Relaxed structures from a DFT study of interstitial Ta in InN (P63mc)

They can include metastable forms and reference structures, such as a clean host or a free molecule. Learned potentials proposed many of the starting structures, and made any amorphous part.

A periodic cell (In36N36Ta, charge +3), relaxed in r2SCAN:
73
Lattice="10.6423 0 0 5.3212 9.2165 0 0 0 11.4437" pbc="T T T"
In 3.467 2.055 0.009
In 5.283 5.214 0.009
Ta 5.606 9.01 1.151
N 10.731 1.712 1.962
N 14.504 8.275 1.991
N 7.105 2.043 2.116
N 8.891 5.079 2.148
N 12.455 5.091 2.134
N 10.676 8.188 2.147
N 3.586 2.05 2.156
N 5.34 5.092 2.155
N 6.999 8.232 2.172
In 5.351 1.03 2.848
In 10.684 4.05 2.783
In 7.1 4.065 2.85
In 8.925 7.125 2.847
In 12.458 7.141 2.789
In 8.785 1.079 2.939
In 3.581 4.076 2.871
In 1.973 1.132 3.114
In 5.32 6.926 3.144
N 10.67 4.034 4.926
N 12.476 7.172 4.933
N 5.311 1.047 4.993
N 3.575 4.084 5.025
N 7.069 4.097 4.997
N 8.862 7.167 5.006
N 8.861 1.029 5.055
N 1.786 1.002 5.193
N 5.342 7.167 5.215
In 8.88 5.069 5.591
In 12.433 5.109 5.63
In 10.686 8.213 5.593
In 7.06 2.071 5.72
In 3.595 2.071 5.791
In 10.626 2.054 5.764
In 5.327 5.068 5.805
In 7.145 8.168 5.847
In 14.17 8.208 5.766
N 8.846 5.049 7.746
N 10.68 8.245 7.748
N 12.417 5.119 7.794
N 3.515 2.067 7.948
N 7.019 2.093 7.876
N 10.591 2.064 7.934
N 14.144 8.233 7.94
N 5.293 5.153 7.966
N 7.132 8.175 8.126
In 9.048 7.054 8.342
In 8.772 1.084 8.525
In 10.638 4.151 8.476
In 12.358 7.141 8.473
In 5.23 7.184 8.547
In 5.288 1.019 8.568
In 1.728 1.108 8.552
In 3.514 4.117 8.595
In 7.082 4.124 8.573
N 9.101 7.03 10.541
N 10.632 4.217 10.65
N 12.302 7.116 10.648
In 7.369 8.063 10.567
N 5.227 1.031 10.736
N 8.759 1.097 10.718
N 7.039 4.188 10.739
N 3.541 4.113 10.759
N 1.58 0.907 10.934
N 5.328 7.465 10.957
In 10.491 2.249 11.163
In 13.907 8.25 11.165
In 6.969 2.131 11.404
In 8.84 5.114 11.434
In 12.42 5.12 11.42
In 10.629 8.224 11.43

A periodic cell (In36N36Ta, charge +1), relaxed in r2SCAN:
73
Lattice="10.6423 0 0 5.3212 9.2165 0 0 0 11.4437" pbc="T T T"
Ta 10.641 0 1.713
N 10.651 1.921 2.094
N 7.066 2.068 2.148
N 5.325 5.075 2.149
N 14.305 8.25 2.099
N 6.98 8.257 2.099
N 3.587 2.068 2.153
N 8.864 5.115 2.157
N 12.424 5.116 2.159
N 10.644 8.201 2.16
In 10.642 4.113 2.836
In 8.886 7.155 2.837
In 12.401 7.157 2.836
In 5.327 1.026 2.864
In 3.55 4.095 2.863
In 7.097 4.093 2.863
In 2.011 1.167 3.168
In 8.636 1.171 3.174
In 5.326 6.881 3.174
N 5.324 1.026 5.017
N 3.552 4.09 5.016
N 7.093 4.091 5.018
N 10.644 4.071 4.985
N 8.853 7.176 4.987
N 12.435 7.175 4.986
N 1.806 1.038 5.23
N 8.841 1.037 5.238
N 5.323 7.125 5.237
In 8.87 5.116 5.683
In 12.422 5.116 5.684
In 10.647 8.194 5.685
In 3.625 2.087 5.806
In 7.025 2.089 5.807
In 10.647 2.086 5.805
In 5.325 5.029 5.807
In 7.133 8.17 5.804
In 14.159 8.169 5.804
N 8.859 5.113 7.848
N 12.428 5.112 7.848
N 10.643 8.203 7.849
N 3.588 2.068 7.931
N 7.054 2.07 7.932
N 5.322 5.071 7.932
N 10.646 2.067 7.957
N 7.117 8.177 7.955
N 14.17 8.177 7.957
In 1.811 1.04 8.504
In 8.832 1.041 8.497
In 10.641 4.144 8.543
In 5.321 7.122 8.5
In 8.914 7.138 8.546
In 12.37 7.139 8.546
In 5.321 1.005 8.615
In 3.533 4.1 8.617
In 7.109 4.101 8.616
N 1.832 1.054 10.678
N 8.819 1.054 10.671
N 10.643 4.148 10.718
N 5.325 7.112 10.673
N 8.915 7.143 10.723
N 12.374 7.145 10.724
N 5.325 1.02 10.773
N 3.545 4.1 10.776
N 7.1 4.099 10.774
In 10.648 2.092 11.127
In 7.138 8.173 11.13
In 14.157 8.173 11.123
In 3.564 2.056 11.426
In 7.092 2.054 11.424
In 5.325 5.114 11.423
In 8.863 5.116 11.437
In 12.426 5.117 11.436
In 10.645 8.204 11.437

A periodic cell (In36N36Ta, charge +5), relaxed in r2SCAN:
73
Lattice="10.6423 0 0 5.3212 9.2165 0 0 0 11.4437" pbc="T T T"
In 3.532 1.99 0.025
In 7.168 1.991 0.024
Ta 10.682 0.395 1.133
N 6.884 8.439 1.991
N 14.453 8.427 1.988
N 5.351 5.134 2.126
N 12.461 5.157 2.147
N 10.671 8.25 2.136
N 10.672 1.958 2.195
N 3.588 2.079 2.169
N 7.11 2.083 2.169
N 8.88 5.162 2.151
In 8.896 7.228 2.794
In 12.445 7.223 2.793
In 5.35 1.071 2.88
In 3.595 4.121 2.855
In 7.103 4.123 2.858
In 10.67 4.174 2.861
In 5.344 7.079 2.941
In 2 1.141 3.141
In 8.695 1.131 3.134
N 8.863 7.232 4.934
N 12.482 7.23 4.933
N 5.351 1.063 5.033
N 3.592 4.081 5.001
N 7.112 4.085 5.004
N 10.672 4.107 5.021
N 5.352 7.163 5.057
N 1.789 1.05 5.213
N 8.908 1.049 5.209
In 8.856 5.165 5.602
In 12.492 5.163 5.602
In 10.674 8.222 5.638
In 5.351 5.088 5.726
In 3.62 2.085 5.802
In 7.082 2.088 5.801
In 10.669 2.112 5.844
In 7.12 8.175 5.768
In 14.226 8.175 5.768
N 8.82 5.146 7.758
N 12.512 5.141 7.757
N 10.669 8.198 7.804
N 5.345 5.039 7.886
N 7.109 8.137 7.941
N 14.231 8.138 7.94
N 3.563 2.014 7.962
N 7.122 2.019 7.963
N 10.663 2.093 8.134
In 10.665 4.329 8.332
In 1.844 0.938 8.537
In 8.84 0.939 8.536
In 5.348 7.062 8.535
In 8.943 7.147 8.485
In 12.398 7.145 8.485
In 5.344 0.993 8.6
In 3.553 4.076 8.574
In 7.137 4.08 8.576
In 10.665 2.361 10.509
N 10.67 4.378 10.541
N 3.536 4.019 10.742
N 7.172 4.023 10.746
N 5.355 7.056 10.732
N 9 7.113 10.664
N 12.357 7.115 10.664
N 5.349 1.025 10.766
N 1.563 0.917 10.98
N 9.133 0.918 10.978
In 7.222 7.946 11.184
In 14.13 7.952 11.191
In 5.352 4.982 11.416
In 8.885 5.104 11.438
In 12.464 5.102 11.431
In 10.678 8.21 11.425

A periodic cell (In36N36Ta, charge +4, atomic moments summing to 0.7 μB), relaxed in r2SCAN:
73
Lattice="10.6423 0 0 5.3212 9.2165 0 0 0 11.4437" pbc="T T T"
In 3.468 2.055 0.009
In 5.285 5.207 0.01
Ta 5.619 9.011 1.144
N 10.729 1.714 1.971
N 14.506 8.276 1.988
N 7.105 2.042 2.118
N 8.89 5.082 2.147
N 12.456 5.092 2.132
N 10.674 8.188 2.144
N 3.583 2.048 2.156
N 5.34 5.091 2.155
N 7 8.235 2.178
In 5.349 1.031 2.848
In 10.684 4.056 2.786
In 8.924 7.128 2.849
In 12.455 7.142 2.789
In 8.784 1.075 2.941
In 3.581 4.075 2.87
In 7.1 4.065 2.851
In 1.971 1.136 3.118
In 5.318 6.925 3.142
N 10.669 4.039 4.928
N 12.477 7.176 4.931
N 5.31 1.049 4.993
N 3.574 4.085 5.024
N 7.07 4.097 4.996
N 8.863 7.171 5.007
N 8.861 1.031 5.056
N 1.784 1.006 5.195
N 5.341 7.169 5.212
In 8.877 5.071 5.593
In 12.433 5.113 5.63
In 10.687 8.215 5.594
In 7.06 2.071 5.721
In 3.593 2.074 5.792
In 10.624 2.059 5.763
In 5.327 5.068 5.801
In 7.143 8.17 5.844
In 14.17 8.211 5.767
N 8.844 5.048 7.749
N 10.68 8.243 7.749
N 12.415 5.118 7.795
N 7.017 2.09 7.878
N 10.587 2.066 7.934
N 14.144 8.232 7.941
N 3.512 2.064 7.95
N 5.292 5.147 7.961
N 7.128 8.175 8.124
In 9.05 7.054 8.337
In 1.723 1.111 8.546
In 8.772 1.083 8.525
In 10.637 4.151 8.478
In 12.36 7.141 8.473
In 5.227 7.177 8.539
In 5.287 1.018 8.569
In 3.514 4.116 8.592
In 7.081 4.122 8.572
N 9.1 7.03 10.541
In 7.367 8.061 10.545
N 5.227 1.031 10.738
N 8.766 1.096 10.721
N 7.043 4.182 10.74
N 10.634 4.218 10.654
N 12.31 7.117 10.65
N 3.543 4.111 10.757
N 1.576 0.901 10.943
N 5.336 7.455 10.965
In 10.49 2.253 11.171
In 13.917 8.248 11.164
In 6.971 2.126 11.405
In 8.838 5.116 11.434
In 12.423 5.121 11.419
In 10.63 8.222 11.427

A periodic cell (In36N36Ta, charge +5), relaxed in r2SCAN:
73
Lattice="10.6423 0 0 5.3212 9.2165 0 0 0 11.4437" pbc="T T T"
In 10.642 8.209 0.001
Ta 3.608 4.142 1.606
N 5.256 5.092 2.015
N 7.076 2.067 2.118
N 10.639 2.055 2.126
N 8.796 5.174 2.06
N 7.095 8.113 2.059
N 14.187 8.186 2.117
N 3.497 2.28 2.223
N 12.574 4.987 2.198
N 10.653 8.213 2.159
In 1.708 0.891 2.661
In 10.486 4.118 2.67
In 8.838 1.02 2.803
In 5.326 1.062 2.838
In 7.073 4.094 2.793
In 5.293 7.17 2.798
In 8.884 7.188 2.816
In 12.439 7.175 2.835
In 2.318 3.392 4.043
N 8.884 1.049 4.945
N 1.88 1.226 4.885
N 7.123 4.139 4.937
N 10.86 4.106 4.883
N 5.355 7.193 4.943
N 5.345 1.067 4.993
N 8.911 7.207 4.959
N 12.453 7.192 4.99
In 7.135 2.087 5.636
In 8.908 5.158 5.604
In 7.132 8.231 5.599
In 10.684 8.231 5.629
In 14.227 8.236 5.641
In 10.61 2.044 5.658
N 3.485 4.069 5.661
In 5.37 5.163 5.679
In 3.702 1.876 6.044
In 12.338 5.361 6.032
N 7.137 2.073 7.789
N 10.654 2.071 7.792
N 8.914 5.153 7.757
N 7.135 8.23 7.752
N 10.675 8.22 7.79
N 14.217 8.235 7.795
N 5.393 5.175 7.882
N 3.585 2.008 8.222
N 12.392 5.19 8.2
In 3.606 4.144 8.295
In 5.349 7.244 8.449
In 1.682 0.986 8.534
In 8.888 1.049 8.504
In 7.163 4.103 8.451
In 10.563 4.061 8.543
In 8.907 7.203 8.46
In 5.487 0.984 8.569
In 12.452 7.335 8.574
N 7.166 4.074 10.624
N 8.909 7.203 10.637
N 5.328 7.264 10.622
N 1.713 1.008 10.71
N 5.416 1.01 10.733
N 8.879 1.042 10.671
N 10.591 4.068 10.715
N 12.437 7.273 10.739
In 3.565 1.919 10.914
N 3.575 4.125 11.037
In 12.295 5.22 10.97
In 5.54 5.263 11.134
In 8.863 5.178 11.336
In 7.132 8.174 11.336
In 10.615 2.042 11.398
In 7.147 2.071 11.406
In 14.223 8.247 11.405

A periodic cell (In36N36Ta, charge +4, atomic moments summing to 0.7 μB), relaxed in r2SCAN:
73
Lattice="10.6423 0 0 5.3212 9.2165 0 0 0 11.4437" pbc="T T T"
In 7.246 1.885 0.316
In 5.257 5.329 0.342
N 3.558 2.042 2.107
N 10.672 2.04 2.097
N 12.455 5.129 2.056
N 7.116 8.207 2.098
N 10.678 8.214 2.058
N 14.214 8.198 2.093
N 8.923 5.143 2.189
N 7.13 1.992 2.47
N 5.302 5.161 2.507
In 7.152 4.109 2.698
In 10.705 4.075 2.744
In 8.895 7.22 2.746
In 1.787 1.021 2.811
In 5.253 0.977 2.843
In 3.466 4.039 2.84
In 12.445 7.178 2.758
In 8.998 0.969 2.875
In 5.348 7.31 2.875
N 10.711 4.043 4.918
N 8.869 7.24 4.92
N 12.446 7.176 4.937
N 1.775 1.011 4.976
N 5.26 0.99 5.014
N 8.952 0.978 5.036
N 3.487 4.043 5.013
N 5.338 7.25 5.037
N 7.124 4.105 5.311
In 5.18 5.203 5.297
In 7.109 1.859 5.371
In 9.097 5.242 5.43
In 12.402 5.151 5.635
In 10.671 8.154 5.635
In 3.511 2.017 5.695
In 10.687 2.041 5.705
In 7.123 8.217 5.71
In 14.185 8.174 5.743
Ta 7.156 4.122 7.322
N 8.798 5.068 7.753
N 12.325 5.149 7.804
N 10.632 8.097 7.803
N 3.531 2.03 7.866
N 10.622 2.042 7.863
N 7.06 2.229 7.864
N 5.469 4.961 7.897
N 7.088 8.155 7.868
N 14.192 8.181 7.901
In 5.246 0.875 8.417
In 3.374 4.092 8.412
In 1.739 0.99 8.554
In 8.873 1.029 8.576
In 10.609 4.063 8.553
In 5.335 7.144 8.578
In 8.839 7.143 8.554
In 12.42 7.164 8.562
In 5.829 3.385 9.756
N 5.419 1.206 10.624
N 3.748 4.087 10.634
N 1.786 1.022 10.697
N 8.887 1.04 10.726
N 10.66 4.11 10.695
N 5.349 7.162 10.734
N 8.9 7.169 10.696
N 12.447 7.183 10.703
N 7.025 4.055 11.342
In 12.455 5.131 11.347
In 10.677 8.22 11.349
In 3.513 2.022 11.416
In 10.676 2.055 11.387
In 8.901 5.135 11.43
In 7.125 8.206 11.388
In 14.22 8.205 11.376

A periodic cell (In36N36Ta, charge +3), relaxed in r2SCAN:
73
Lattice="10.6423 0 0 5.3212 9.2165 0 0 0 11.4437" pbc="T T T"
In 10.64 8.214 0.002
Ta 3.608 4.138 1.582
N 5.253 5.087 2.01
N 7.078 2.069 2.121
N 10.629 2.053 2.123
N 12.571 4.997 2.143
N 8.803 5.171 2.066
N 7.095 8.127 2.066
N 14.19 8.183 2.119
N 3.515 2.263 2.152
N 10.653 8.212 2.16
In 1.71 0.911 2.671
In 10.504 4.114 2.678
In 8.839 1.016 2.801
In 5.323 1.062 2.83
In 7.075 4.093 2.798
In 5.298 7.165 2.795
In 8.883 7.188 2.819
In 12.438 7.167 2.824
In 2.335 3.395 4.046
N 8.884 1.042 4.944
N 1.878 1.214 4.895
N 7.118 4.134 4.942
N 10.845 4.11 4.897
N 5.355 7.183 4.939
N 5.34 1.066 4.988
N 8.905 7.201 4.961
N 12.45 7.185 4.981
In 7.135 2.08 5.633
In 8.915 5.149 5.606
In 7.132 8.234 5.603
In 10.68 8.226 5.624
In 14.228 8.226 5.635
In 10.612 2.043 5.659
N 3.483 4.064 5.689
In 5.369 5.156 5.688
In 3.697 1.868 6.05
In 12.329 5.357 6.037
N 7.138 2.075 7.785
N 10.658 2.072 7.794
N 8.915 5.156 7.761
N 7.138 8.232 7.757
N 10.674 8.223 7.784
N 14.221 8.234 7.789
N 5.399 5.179 7.891
N 3.588 2.013 8.233
N 12.391 5.194 8.207
In 3.605 4.149 8.307
In 1.686 0.987 8.54
In 8.89 1.048 8.502
In 7.168 4.103 8.454
In 10.565 4.062 8.546
In 5.352 7.248 8.454
In 8.906 7.202 8.464
In 5.484 0.985 8.57
In 12.451 7.338 8.573
N 7.17 4.075 10.626
N 8.904 7.205 10.642
N 5.325 7.27 10.626
N 1.707 1.015 10.71
N 5.417 1.009 10.726
N 8.87 1.042 10.666
N 10.589 4.069 10.715
N 12.432 7.282 10.733
In 3.566 1.92 10.938
N 3.584 4.135 11.017
In 12.289 5.231 10.998
In 5.543 5.266 11.125
In 8.866 5.179 11.343
In 7.131 8.185 11.342
In 10.607 2.043 11.399
In 7.144 2.071 11.409
In 14.219 8.249 11.406

A periodic cell (In70N70Ta, charge +4, atomic moments summing to 0.7 μB), relaxed in r2SCAN:
141
Lattice="10.6423 6.1444 -5.7219 3.5474 12.2887 5.7219 12.4161 -3.0722 5.7219" pbc="T T T"
N 12.407 5.1 -3.554
N 10.619 8.197 -3.552
N 8.85 5.112 -3.513
In 10.639 4.086 -2.867
In 8.856 7.173 -2.866
In 12.383 7.151 -2.895
In 7.081 4.09 -2.825
N 1.772 1.026 -0.671
N 10.636 4.102 -0.696
N 14.168 4.057 -0.738
N 17.765 4.068 -0.727
N 15.899 7.108 -0.724
N 8.868 7.164 -0.695
N 12.392 7.157 -0.73
N 10.595 10.245 -0.738
N 14.103 10.217 -0.723
N 12.403 13.354 -0.729
N 7.088 4.095 -0.632
N 21.281 4.078 -0.639
N 14.17 16.394 -0.64
N 17.76 10.257 -0.384
In 17.729 7.977 -0.259
In 15.773 11.367 -0.265
In 15.955 5.023 -0.097
In 14.143 8.168 -0.072
In 12.325 11.311 -0.099
In 3.54 2.046 -0.01
In 7.096 2.035 0.009
In 14.203 2.039 -0.002
In 10.646 2.073 -0.022
In 5.309 5.132 0.011
In 8.879 5.129 -0.014
In 12.422 5.117 -0.048
In 19.513 5.081 0.021
In 7.116 8.189 -0.022
In 10.641 8.204 -0.049
In 8.864 11.285 -0.003
In 14.154 14.362 0.021
Ta 17.81 10.283 1.613
N 19.446 11.228 2.044
N 10.665 2.032 2.144
N 15.981 5.006 2.079
N 12.447 5.129 2.121
N 7.09 8.223 2.143
N 10.662 8.219 2.12
N 14.195 8.198 2.113
N 17.693 8.384 2.145
N 12.32 11.343 2.077
N 5.33 -1.064 2.166
N 3.523 2.036 2.162
N 7.099 2.029 2.242
N 14.187 2.015 2.163
N 17.735 2.029 2.171
N 5.305 5.137 2.249
N 8.886 5.133 2.209
N 1.742 5.152 2.166
N 19.479 5.164 2.185
N 21.229 8.213 2.152
N 16.106 11.125 2.153
N 8.834 11.282 2.161
N 10.621 14.348 2.17
N 14.209 14.29 2.183
N 17.725 14.279 2.152
In 7.107 4.104 2.73
In 15.861 6.977 2.683
In 13.965 10.252 2.679
In 5.274 0.983 2.796
In 8.918 0.975 2.79
In 3.485 4.078 2.796
In 10.69 4.077 2.776
In 14.174 4.051 2.822
In 5.301 7.241 2.79
In 8.873 7.222 2.777
In 12.39 7.157 2.824
In 23.025 7.174 2.816
In 10.591 10.254 2.822
In 17.723 16.355 2.816
In 15.963 1.014 2.878
In 12.418 1.061 2.948
In 17.76 4.055 2.864
In 19.503 7.191 2.886
In 7.125 10.227 2.946
In 21.294 10.231 2.86
In 8.857 13.32 2.877
In 15.975 13.296 2.885
In 19.505 13.328 2.861
In 12.389 13.357 2.864
In 16.382 9.47 3.943
N 16.023 7.348 4.887
N 14.368 10.209 4.887
N 8.921 0.977 4.982
N 10.732 4.06 4.954
N 14.233 4.133 4.985
N 17.739 4.112 5.037
N 5.304 7.242 4.983
N 12.415 7.17 4.989
N 19.514 7.171 5.026
N 8.879 7.268 4.954
N 10.693 10.263 4.985
N 21.26 10.253 5.005
N 12.429 13.311 5.035
N 15.966 13.32 5.026
N 19.509 13.29 5.006
N 23.054 13.312 5.022
N 12.429 1.048 5.092
N 15.966 1.035 5.056
N 7.12 10.242 5.09
N 8.876 13.312 5.054
N 17.659 10.2 5.404
In 9.131 5.275 5.485
In 12.42 -1.024 5.729
In 10.643 2.046 5.72
In 14.206 2.086 5.723
In 12.47 5.127 5.697
In 15.982 5.173 5.667
In 7.09 8.198 5.721
In 10.672 8.24 5.696
In 5.32 11.271 5.725
In 8.906 11.263 5.723
In 12.467 11.261 5.669
In 19.499 11.261 5.727
In 23.036 11.279 5.722
In 21.285 14.314 5.723
In 14.143 8.169 5.753
In 24.807 14.325 5.768
In 17.867 8.08 5.989
In 15.926 11.442 5.992
N 15.937 5.172 7.827
N 12.444 11.219 7.829
N 12.381 5.127 7.855
N 10.628 8.162 7.855
N 14.176 8.187 7.888
N 19.505 11.264 7.903
N 17.73 8.153 8.075
N 15.923 11.283 8.076
In 14.177 4.13 8.55
In 12.399 7.161 8.587
In 10.662 10.216 8.551
In 17.745 10.248 8.617
In 15.918 7.165 8.657
In 14.161 10.207 8.659

A periodic cell (In70N70Ta, charge +5), relaxed in r2SCAN:
141
Lattice="10.6423 6.1444 -5.7219 3.5474 12.2887 5.7219 12.4161 -3.0722 5.7219" pbc="T T T"
N 12.432 4.993 -3.641
N 8.898 5.127 -3.593
N 10.658 8.203 -3.589
In 12.313 6.955 -3.035
In 10.623 4.043 -2.891
In 7.138 4.077 -2.939
In 8.841 7.154 -2.891
In 12.811 9.444 -1.776
N 7.176 4.059 -0.761
N 12.473 7.344 -0.832
N 10.823 10.204 -0.834
N 1.707 0.963 -0.712
N 10.684 4.13 -0.729
N 14.187 4.111 -0.686
N 17.736 4.091 -0.691
N 8.862 7.166 -0.727
N 15.966 7.165 -0.69
N 12.413 13.319 -0.691
N 3.563 4.107 -0.371
In 3.534 1.837 -0.255
N 14.112 10.197 -0.347
In 5.572 5.266 -0.229
In 7.098 2.044 0.005
In 10.657 2.077 0.005
In 14.175 2.059 0.018
In 8.919 5.121 -0.021
In 15.979 5.11 -0.018
In 19.506 5.129 -0.044
In 12.434 5.165 -0.047
In 7.119 8.238 -0.02
In 10.588 8.163 0.035
In 17.733 8.209 0
In 8.914 11.26 -0.046
In 15.952 11.26 0.006
In 14.2 14.327 0
In 14.325 8.087 0.268
In 12.391 11.437 0.267
Ta 3.623 4.141 1.627
N 5.259 5.087 2.055
N 8.834 5.126 2.137
N 15.954 5.146 2.148
N 19.529 5.145 2.129
N 12.391 5.168 2.111
N 7.08 8.164 2.137
N 21.181 8.273 2.081
N 8.896 11.223 2.111
N 10.658 14.32 2.148
N 5.286 -0.981 2.188
N 7.035 2.068 2.159
N 10.611 2.076 2.17
N 14.17 2.061 2.247
N 17.748 2.057 2.212
N 3.49 2.244 2.164
N 1.913 4.98 2.159
N 10.627 8.186 2.167
N 17.701 8.211 2.164
N 15.956 11.262 2.178
N 19.489 11.278 2.17
N 14.186 14.299 2.164
N 17.736 14.314 2.169
N 14.183 8.157 2.355
N 12.38 11.281 2.354
In 15.967 1.029 2.724
In 22.82 7.189 2.688
In 8.833 1.027 2.819
In 12.354 1.006 2.807
In 10.627 4.128 2.831
In 17.739 4.147 2.782
In 14.169 4.162 2.802
In 19.454 7.181 2.83
In 7.113 10.216 2.832
In 8.914 13.266 2.802
In 5.31 1.046 2.891
In 7.104 4.087 2.863
In 5.314 7.185 2.863
In 8.848 7.159 2.867
In 12.37 7.165 2.932
In 15.994 7.154 2.943
In 10.615 10.207 2.933
In 14.2 10.249 2.905
In 17.727 10.252 2.878
In 21.252 10.29 2.868
In 15.967 13.301 2.878
In 19.496 13.306 2.899
In 12.416 13.35 2.944
In 17.762 16.335 2.867
N 10.62 -2.06 5
N 8.82 1.025 4.985
N 12.328 0.999 5.009
N 7.068 4.106 5.009
N 10.628 4.136 4.997
N 14.171 4.162 4.993
N 17.744 4.187 4.96
N 5.315 7.143 5.008
N 8.864 7.167 5.022
N 19.56 7.189 4.993
N 3.522 10.2 4.985
N 7.12 10.211 4.997
N 21.295 10.234 5.037
N 8.914 13.267 4.994
N 23.05 13.317 5.032
N 12.397 7.178 5.079
N 15.986 7.166 5.089
N 10.639 10.223 5.079
N 14.193 10.244 5.064
N 17.746 10.239 5.054
N 12.425 13.336 5.089
N 15.966 13.323 5.054
N 19.501 13.308 5.092
In 13.995 2.146 5.473
In 10.545 2.095 5.626
In 5.311 11.16 5.626
In 12.367 -1.05 5.662
In 8.844 5.136 5.723
In 12.377 5.148 5.746
In 15.959 5.128 5.726
In 7.094 8.166 5.723
In 14.189 8.197 5.724
In 17.767 8.193 5.727
In 8.871 11.22 5.746
In 19.511 11.249 5.741
In 12.418 11.265 5.724
In 15.962 11.266 5.719
In 23.056 11.287 5.704
In 21.29 14.343 5.709
In 24.836 14.331 5.678
In 10.618 8.181 5.77
N 12.433 5.074 7.91
N 15.949 5.063 7.88
N 10.623 8.184 7.933
N 14.179 8.173 7.89
N 17.744 8.155 7.892
N 12.391 11.27 7.89
N 15.941 11.255 7.892
N 19.51 11.245 7.971
In 15.946 7.14 8.541
In 17.687 10.199 8.529
In 14.2 4.081 8.611
In 12.411 7.16 8.581
In 10.63 10.245 8.581
In 14.156 10.224 8.55

A periodic cell (In36N36Ta, charge +5), relaxed in HSE06:
73
Lattice="10.6423 0 0 5.3212 9.2165 0 0 0 11.4437" pbc="T T T"
Ta 3.615 4.147 1.688
N 5.274 5.105 2.035
N 7.077 2.069 2.114
N 10.646 2.059 2.107
N 8.806 5.173 2.057
N 7.101 8.128 2.057
N 10.658 8.219 2.147
N 14.19 8.187 2.113
N 3.498 2.298 2.302
N 12.589 4.984 2.273
In 1.7 0.892 2.681
In 10.483 4.115 2.676
In 8.847 1.024 2.792
In 5.336 1.059 2.843
In 7.082 4.094 2.791
In 5.301 7.177 2.793
In 8.89 7.192 2.8
In 12.44 7.19 2.839
In 2.272 3.366 4.052
N 8.897 1.054 4.939
N 1.865 1.228 4.888
N 7.136 4.13 4.934
N 10.856 4.091 4.879
N 5.358 7.207 4.937
N 8.914 7.206 4.949
N 5.379 1.046 4.991
N 12.453 7.229 4.987
N 3.493 4.076 5.625
In 5.381 5.168 5.636
In 8.899 5.163 5.615
In 7.135 8.214 5.614
In 10.609 2.043 5.693
In 7.153 2.083 5.653
In 10.678 8.226 5.657
In 14.236 8.247 5.655
In 3.722 1.859 5.978
In 12.33 5.387 5.967
N 7.134 2.067 7.804
N 10.648 2.067 7.821
N 8.905 5.15 7.763
N 5.391 5.172 7.84
N 7.129 8.223 7.761
N 10.668 8.214 7.813
N 14.214 8.233 7.808
N 3.586 2.004 8.126
In 3.585 4.133 8.101
N 12.386 5.193 8.108
In 1.706 0.992 8.519
In 8.883 1.045 8.53
In 7.149 4.104 8.453
In 10.579 4.077 8.527
In 5.344 7.229 8.455
In 8.898 7.197 8.48
In 5.461 0.991 8.564
In 12.448 7.312 8.571
N 7.153 4.082 10.626
N 5.328 7.248 10.628
N 1.728 1.016 10.694
N 5.393 1.02 10.729
N 8.875 1.041 10.692
N 10.604 4.081 10.7
N 8.902 7.2 10.651
N 12.435 7.252 10.736
In 3.557 1.947 10.965
In 12.312 5.204 11.027
N 3.56 4.114 11.151
In 5.517 5.248 11.165
In 8.862 5.172 11.332
In 7.126 8.182 11.333
In 10.622 2.049 11.382
In 7.136 2.073 11.402
In 10.64 8.209 11.433
In 14.22 8.237 11.402

A periodic cell (In36N36Ta, charge +4, net moment 1 μB), relaxed in HSE06:
73
Lattice="10.6423 0 0 5.3212 9.2165 0 0 0 11.4437" pbc="T T T"
In 7.266 1.869 0.26
In 5.256 5.345 0.273
N 3.554 2.041 2.129
N 10.668 2.038 2.107
N 12.45 5.126 2.065
N 7.11 8.207 2.107
N 10.673 8.208 2.065
N 14.21 8.196 2.119
N 8.924 5.144 2.155
N 7.129 1.988 2.391
N 5.296 5.165 2.409
In 7.132 4.104 2.52
In 10.695 4.076 2.749
In 1.78 1.019 2.826
In 5.271 0.981 2.832
In 3.486 4.055 2.829
In 8.887 7.212 2.751
In 12.439 7.173 2.779
In 8.98 0.977 2.877
In 5.345 7.282 2.874
N 10.697 4.052 4.921
N 8.866 7.228 4.923
N 1.766 1.011 4.988
N 5.271 0.993 5.004
N 8.927 0.993 5.039
N 3.499 4.056 5.003
N 5.332 7.223 5.036
N 12.439 7.173 4.951
In 7.095 1.886 5.424
N 7.11 4.098 5.416
In 5.194 5.185 5.382
In 9.069 5.229 5.451
In 12.399 5.145 5.633
In 10.663 8.155 5.632
In 3.513 2.02 5.675
In 10.675 2.046 5.702
In 7.116 8.21 5.704
In 14.183 8.178 5.731
Ta 7.167 4.128 7.399
N 3.536 2.032 7.844
N 8.817 5.08 7.767
N 12.337 5.149 7.801
N 10.638 8.1 7.801
N 10.623 2.044 7.858
N 7.057 2.249 7.946
N 7.088 8.158 7.862
N 14.201 8.185 7.889
N 5.486 4.954 7.974
In 5.23 0.863 8.425
In 3.364 4.082 8.426
In 1.745 0.995 8.541
In 10.618 4.065 8.544
In 8.842 7.149 8.544
In 12.429 7.167 8.549
In 8.884 1.024 8.58
In 5.338 7.157 8.587
In 5.795 3.349 9.762
N 5.41 1.211 10.616
N 3.748 4.072 10.626
N 1.799 1.03 10.689
N 8.918 1.023 10.724
N 10.674 4.106 10.687
N 5.351 7.196 10.733
N 8.903 7.18 10.687
N 12.454 7.184 10.695
N 7.037 4.056 11.306
In 3.516 2.023 11.442
In 10.692 2.055 11.399
In 8.913 5.139 11.393
In 12.446 5.139 11.36
In 7.134 8.22 11.399
In 10.68 8.2 11.361
In 14.219 8.203 11.406
